Computed properties of Cu2NCl (P42)

This crystal was modelled from Pd2NBr (P42; itself made from PdSe by substitution) by replacing Br by Cl, then replacing Pd by Cu.

Method
We optimised the atoms and lattice with plane-wave PBE in VASP, keeping the symmetry. For comparison we relaxed it with the machine-learned potential SevenNet-l3i5.

Computing times, on virtual CPUs of a shared server
Method | k-points | One run
PBE (VASP) | 4×4×5 | 4.7 min on 8 CPUs
SevenNet-l3i5 | n/a | 1.1 s on 1 CPU
One run is the wall time to compute the 16-atom cell from scratch, at fixed geometry with those k-points, plus any analysis of its bands, orbitals and charges, which differs between methods.

A machine-learned potential finds that this structure, once disturbed, distorts and gains at least 155 meV per atom. The density of states is a broadened average over interpolated bands, and can be 20% or more from the value at the Fermi level itself. The spins were started parallel, and another order may lie lower.

Structure
The crystal is tetragonal, P42 (No. 77), with a = 7.112 Å, c = 5.336 Å. Its sites are N 4d (0.006, 0.249, 0.199); Cl 4d (0.520, 0.247, 0.300); Cu 4d (0.113, 0.322, 0.495), 2c (0, 1/2, 0.105), 2a (0, 0, 0.157).

Stability
At 0 K, SevenNet-l3i5 finds it unstable, with imaginary vibration at the zone centre (down to 49i cm⁻¹). In PBE it is unstable against its elements.

Properties
Method | Formation energy (eV/atom) | Spin moment per atom (μB) | Volume per atom (Å³) | Density of states within 0.4 eV of E_F (states/eV per atom)
PBE | 0.363 | 0.20 | 16.87 | 0.61
SevenNet-l3i5 | 0.312 | n/a | 16.83 | n/a

It has no band gap in PBE, and the states at the Fermi level are mainly Cu d and N p.